Relaxed structures from a DFT study of Na on C's site in C (Fd-3m); neutral

They can include metastable forms, forms that only their symmetry keeps from distorting, and reference structures, such as a clean host or a free molecule. Many lattices were held, and may come from another functional.

A supercell with the defect (63 C and 1 Na atoms, net moment 3 μB), relaxed in r2SCAN:
64
Lattice="0 0 7.1222 0 -7.1222 0 7.1222 0 0" pbc="T T T"
Na 0.447 -6.671 0.44
C 4.007 -6.677 0.445
C 2.248 -4.875 0.429
C 0.446 -3.116 0.445
C 4.007 -3.115 0.445
C 5.767 -1.356 0.43
C 5.767 -4.876 0.461
C 2.247 -1.355 0.46
C 3.116 -5.791 1.331
C 1.332 -4.007 1.331
C 4.876 -3.984 1.331
C 3.139 -2.247 1.331
C 6.682 -2.225 1.331
C 4.898 -0.441 1.331
C 6.477 -5.586 1.537
C 1.535 -0.644 1.534
C 2.247 -6.692 2.246
C 5.767 -6.662 2.246
C 0.431 -4.876 2.246
C 3.999 -4.895 2.226
C 2.228 -3.124 2.226
C 5.787 -3.107 2.226
C 0.462 -1.355 2.246
C 4.016 -1.336 2.226
C 1.332 -5.791 3.115
C 4.876 -5.79 3.138
C 3.115 -4.008 3.113
C 6.682 -3.984 3.138
C 1.333 -2.247 3.137
C 4.9 -2.223 3.113
C 3.139 -0.441 3.137
C 6.682 -0.441 3.115
C 0.446 -6.677 4.006
C 4.007 -6.677 4.006
C 2.228 -4.895 3.997
C 5.787 -4.896 4.014
C 0.446 -3.115 4.006
C 4.007 -3.116 4.006
C 2.228 -1.336 4.014
C 5.787 -1.336 3.998
C 3.14 -5.79 4.874
C 6.683 -5.791 4.897
C 1.333 -3.983 4.874
C 4.9 -4.008 4.899
C 3.115 -2.223 4.899
C 6.682 -2.247 4.874
C 1.332 -0.441 4.897
C 4.876 -0.441 4.874
C 2.248 -6.661 5.765
C 5.768 -6.693 5.766
C 0.462 -4.875 5.766
C 4.016 -4.895 5.786
C 2.228 -3.107 5.786
C 5.787 -3.124 5.786
C 0.431 -1.356 5.766
C 3.999 -1.336 5.786
C 1.54 -5.583 6.473
C 6.478 -0.646 6.477
C 4.899 -5.791 6.681
C 3.14 -3.983 6.68
C 6.683 -4.007 6.681
C 1.333 -2.225 6.681
C 4.876 -2.247 6.681
C 3.116 -0.441 6.681

A supercell with the defect (215 C and 1 Na atoms, net moment 3 μB), relaxed in r2SCAN:
216
Lattice="0 0 10.6834 0 -10.6834 0 10.6834 0 0" pbc="T T T"
C 4.01 -10.239 0.445
C 7.564 -10.239 0.445
C 5.787 -8.456 0.445
C 2.252 -8.433 0.428
C 0.445 -6.674 0.445
C 4.022 -6.662 0.443
C 7.551 -6.661 0.446
C 2.228 -4.897 0.445
C 5.787 -4.897 0.445
C 9.347 -4.897 0.445
C 0.446 -3.12 0.445
C 4.022 -3.132 0.446
C 7.552 -3.132 0.443
C 9.323 -1.362 0.428
C 5.787 -1.337 0.445
Na 0.433 -10.226 0.457
C 9.32 -8.43 0.461
C 2.253 -1.362 0.461
C 3.12 -9.352 1.331
C 6.673 -9.346 1.337
C 1.332 -7.563 1.331
C 4.899 -7.565 1.336
C 8.424 -7.534 1.336
C 3.119 -5.785 1.335
C 6.67 -5.78 1.336
C 10.236 -5.783 1.337
C 1.337 -4.01 1.337
C 4.904 -4.013 1.335
C 8.455 -4.008 1.336
C 3.149 -2.258 1.335
C 6.675 -2.229 1.335
C 10.242 -2.23 1.331
C 4.9 -0.447 1.337
C 8.453 -0.441 1.331
C 10.024 -9.134 1.55
C 1.54 -0.649 1.537
C 5.787 -10.239 2.227
C 4.006 -8.459 2.224
C 7.553 -8.451 2.232
C 2.225 -6.678 2.224
C 5.785 -6.675 2.228
C 9.341 -6.663 2.232
C 0.446 -4.897 2.227
C 4.009 -4.899 2.228
C 7.565 -4.894 2.228
C 2.233 -3.13 2.231
C 5.789 -3.119 2.228
C 9.349 -3.116 2.224
C 4.02 -1.342 2.231
C 7.568 -1.335 2.224
C 2.252 -10.256 2.251
C 9.32 -10.222 2.254
C 0.429 -8.43 2.254
C 0.463 -1.362 2.251
C 1.332 -9.352 3.12
C 4.899 -9.348 3.119
C 8.424 -9.347 3.15
C 3.115 -7.569 3.114
C 6.671 -7.563 3.12
C 10.237 -7.534 3.15
C 1.336 -5.785 3.119
C 4.896 -5.788 3.117
C 8.454 -5.78 3.12
C 3.12 -4.013 3.12
C 6.678 -4.006 3.117
C 10.238 -4.008 3.119
C 1.336 -2.258 3.148
C 4.903 -2.23 3.12
C 8.459 -2.224 3.114
C 3.148 -0.446 3.148
C 6.675 -0.446 3.119
C 10.243 -0.441 3.12
C 0.445 -10.239 4.01
C 4.022 -10.24 4.021
C 7.551 -10.237 4.022
C 2.225 -8.459 4.005
C 5.785 -8.456 4.009
C 9.341 -8.451 4.021
C 0.444 -6.661 4.022
C 4.006 -6.678 4.005
C 7.565 -6.675 4.008
C 2.228 -4.899 4.008
C 5.787 -4.897 4.007
C 9.346 -4.894 4.009
C 0.447 -3.132 4.021
C 4.009 -3.118 4.008
C 7.568 -3.116 4.005
C 2.232 -1.342 4.019
C 5.789 -1.338 4.008
C 9.349 -1.335 4.005
C 3.119 -9.348 4.898
C 6.67 -9.348 4.904
C 10.236 -9.346 4.901
C 1.336 -7.565 4.899
C 4.896 -7.566 4.896
C 8.454 -7.563 4.903
C 3.117 -5.788 4.896
C 6.676 -5.786 4.897
C 10.238 -5.78 4.904
C 1.336 -4.013 4.903
C 4.898 -4.007 4.897
C 8.457 -4.006 4.896
C 3.12 -2.23 4.902
C 6.678 -2.227 4.896
C 10.238 -2.229 4.898
C 1.337 -0.447 4.9
C 4.904 -0.446 4.903
C 8.455 -0.446 4.899
C 2.228 -10.239 5.786
C 5.787 -10.238 5.787
C 9.347 -10.239 5.787
C 0.446 -8.456 5.787
C 4.009 -8.456 5.784
C 7.565 -8.456 5.789
C 2.228 -6.675 5.784
C 5.787 -6.677 5.787
C 9.346 -6.675 5.789
C 0.445 -4.897 5.787
C 4.008 -4.897 5.786
C 7.567 -4.897 5.787
C 2.228 -3.119 5.789
C 5.787 -3.117 5.786
C 9.346 -3.119 5.784
C 0.446 -1.337 5.786
C 4.009 -1.338 5.789
C 7.565 -1.338 5.784
C 1.337 -9.346 6.673
C 4.904 -9.348 6.67
C 8.455 -9.348 6.675
C 3.12 -7.564 6.671
C 6.678 -7.566 6.678
C 10.238 -7.565 6.675
C 1.336 -5.78 6.67
C 4.898 -5.786 6.676
C 8.457 -5.788 6.678
C 3.117 -4.006 6.678
C 6.676 -4.007 6.676
C 10.238 -4.013 6.67
C 1.336 -2.229 6.675
C 4.896 -2.227 6.678
C 8.454 -2.23 6.671
C 3.119 -0.446 6.675
C 6.67 -0.446 6.67
C 10.237 -0.447 6.673
C 0.446 -10.239 7.563
C 4.022 -10.237 7.551
C 7.552 -10.24 7.551
C 2.233 -8.452 7.553
C 5.789 -8.456 7.565
C 9.349 -8.459 7.568
C 0.447 -6.662 7.551
C 4.009 -6.675 7.565
C 7.568 -6.678 7.568
C 2.228 -4.895 7.565
C 5.787 -4.897 7.566
C 9.346 -4.899 7.565
C 0.444 -3.132 7.551
C 4.006 -3.116 7.567
C 7.566 -3.118 7.565
C 2.225 -1.335 7.567
C 5.785 -1.338 7.565
C 9.342 -1.342 7.553
C 3.149 -9.348 8.425
C 1.336 -7.536 8.425
C 10.239 -2.258 8.425
C 8.426 -0.446 8.425
C 10.242 -9.352 8.453
C 6.675 -9.348 8.455
C 4.903 -7.564 8.454
C 8.459 -7.569 8.459
C 3.12 -5.781 8.454
C 6.678 -5.788 8.456
C 10.238 -5.785 8.455
C 1.336 -4.009 8.454
C 4.896 -4.006 8.456
C 8.454 -4.013 8.454
C 3.115 -2.225 8.459
C 6.671 -2.23 8.454
C 1.332 -0.442 8.453
C 4.899 -0.446 8.454
C 9.323 -10.256 9.322
C 2.253 -10.222 9.321
C 5.787 -10.239 9.346
C 4.02 -8.452 9.341
C 7.568 -8.459 9.348
C 0.463 -8.433 9.322
C 2.232 -6.664 9.341
C 5.789 -6.675 9.345
C 9.349 -6.678 9.348
C 0.446 -4.897 9.346
C 4.009 -4.895 9.345
C 7.565 -4.899 9.345
C 2.225 -3.116 9.348
C 5.785 -3.119 9.345
C 9.342 -3.13 9.341
C 0.429 -1.362 9.321
C 4.006 -1.335 9.348
C 7.554 -1.342 9.341
C 1.54 -9.146 10.034
C 10.036 -0.649 10.034
C 8.453 -9.352 10.242
C 4.9 -9.346 10.236
C 6.675 -7.565 10.238
C 10.243 -7.563 10.242
C 3.148 -7.536 10.237
C 1.337 -5.783 10.236
C 4.904 -5.78 10.238
C 8.455 -5.785 10.238
C 3.119 -4.009 10.238
C 6.67 -4.013 10.238
C 10.237 -4.01 10.236
C 8.426 -2.258 10.237
C 1.332 -2.23 10.241
C 4.899 -2.229 10.238
C 3.121 -0.442 10.241
C 6.674 -0.447 10.236

A supercell with the defect (63 C and 1 Na atoms, net moment 3 μB), relaxed in HSE06 with r2SCAN's correction to the forces for the k-mesh:
64
Lattice="0 0 7.0868 0 -7.0868 0 7.0868 0 0" pbc="T T T"
Na 0.468 -6.664 0.426
C 3.988 -6.643 0.441
C 2.239 -4.847 0.429
C 0.444 -3.1 0.441
C 3.989 -3.1 0.442
C 5.736 -1.35 0.429
C 5.74 -4.851 0.454
C 2.239 -1.351 0.456
C 3.1 -5.759 1.325
C 1.325 -3.984 1.325
C 4.852 -3.964 1.325
C 3.123 -2.235 1.326
C 6.647 -2.212 1.325
C 4.873 -0.437 1.326
C 6.454 -5.566 1.518
C 1.536 -0.647 1.54
C 2.24 -6.655 2.237
C 5.74 -6.629 2.233
C 0.431 -4.851 2.232
C 3.982 -4.871 2.213
C 2.217 -3.107 2.214
C 5.759 -3.093 2.213
C 0.457 -1.351 2.237
C 3.996 -1.329 2.214
C 1.325 -5.759 3.1
C 4.852 -5.759 3.121
C 3.099 -3.986 3.098
C 6.648 -3.964 3.12
C 1.325 -2.235 3.123
C 4.875 -2.21 3.098
C 3.123 -0.437 3.123
C 6.647 -0.437 3.1
C 0.444 -6.643 3.985
C 3.989 -6.642 3.984
C 2.217 -4.87 3.977
C 5.759 -4.871 3.991
C 0.444 -3.1 3.984
C 3.988 -3.1 3.985
C 2.217 -1.328 3.993
C 5.759 -1.329 3.977
C 3.123 -5.758 4.85
C 1.325 -3.961 4.85
C 6.647 -2.234 4.85
C 4.85 -0.437 4.85
C 6.647 -5.759 4.872
C 4.874 -3.986 4.874
C 3.098 -2.21 4.874
C 1.325 -0.436 4.873
C 5.736 -6.655 5.734
C 2.239 -6.628 5.734
C 0.457 -4.847 5.733
C 0.43 -1.35 5.734
C 3.996 -4.87 5.755
C 2.217 -3.091 5.756
C 5.759 -3.107 5.755
C 3.98 -1.328 5.756
C 1.533 -5.546 6.439
C 6.436 -0.643 6.44
C 4.872 -5.758 6.647
C 3.123 -3.961 6.647
C 6.647 -3.984 6.647
C 1.324 -2.211 6.648
C 4.85 -2.234 6.647
C 3.1 -0.436 6.648

A supercell with the defect (63 C and 1 Na atoms, net moment 3 μB), relaxed in PBEsol with r2SCAN's correction to the forces for the k-mesh:
64
Lattice="0 0 7.1099 0 -7.1099 0 7.1099 0 0" pbc="T T T"
Na 0.496 -6.713 0.397
C 4.001 -6.663 0.444
C 2.245 -4.861 0.432
C 0.445 -3.109 0.444
C 4.002 -3.111 0.445
C 5.753 -1.354 0.432
C 5.763 -4.872 0.457
C 2.244 -1.353 0.461
C 3.11 -5.777 1.33
C 1.329 -3.996 1.331
C 4.87 -3.978 1.33
C 3.133 -2.242 1.332
C 6.668 -2.219 1.33
C 4.888 -0.438 1.331
C 6.492 -5.6 1.507
C 1.543 -0.652 1.555
C 2.245 -6.676 2.247
C 5.763 -6.65 2.236
C 0.432 -4.872 2.236
C 3.996 -4.887 2.221
C 2.224 -3.117 2.223
C 5.778 -3.104 2.221
C 0.457 -1.354 2.247
C 4.009 -1.333 2.223
C 1.329 -5.776 3.111
C 4.87 -5.778 3.129
C 3.109 -3.998 3.109
C 6.669 -3.978 3.129
C 1.33 -2.242 3.136
C 4.89 -2.218 3.109
C 3.133 -0.438 3.136
C 6.667 -0.438 3.111
C 0.445 -6.663 3.998
C 4.002 -6.662 3.997
C 2.224 -4.885 3.99
C 5.778 -4.887 4.003
C 0.444 -3.111 3.997
C 4.001 -3.109 3.998
C 2.223 -1.332 4.008
C 5.776 -1.333 3.99
C 3.133 -5.775 4.866
C 6.668 -5.777 4.889
C 1.329 -3.972 4.865
C 4.89 -3.998 4.89
C 3.107 -2.216 4.892
C 6.666 -2.241 4.866
C 1.327 -0.435 4.89
C 4.863 -0.438 4.866
C 5.753 -6.675 5.754
C 2.244 -6.647 5.755
C 0.457 -4.861 5.753
C 4.009 -4.885 5.775
C 2.223 -3.099 5.776
C 5.776 -3.117 5.775
C 0.428 -1.352 5.755
C 3.991 -1.332 5.776
C 1.542 -5.553 6.456
C 6.445 -0.65 6.457
C 4.887 -5.776 6.669
C 3.133 -3.972 6.669
C 6.667 -3.996 6.669
C 1.327 -2.217 6.672
C 4.864 -2.242 6.669
C 3.108 -0.435 6.672
